Relaxed structures: NiFe

In NiFe, every Ni atom was replaced by Co, Pd or Pt. Each began in the structure of NiFe, and the atoms and the lattice relaxed within its symmetry.

NiFe (R-3m), spin-polarized, relaxed in PBEsol (GPAW):
{"group": "R-3m", "cell": {"a": 2.48, "c": 12.237}, "sites": [["Fe", "3b", 0, 0, 0.5], ["Ni", "3a", 0, 0, 0]]}
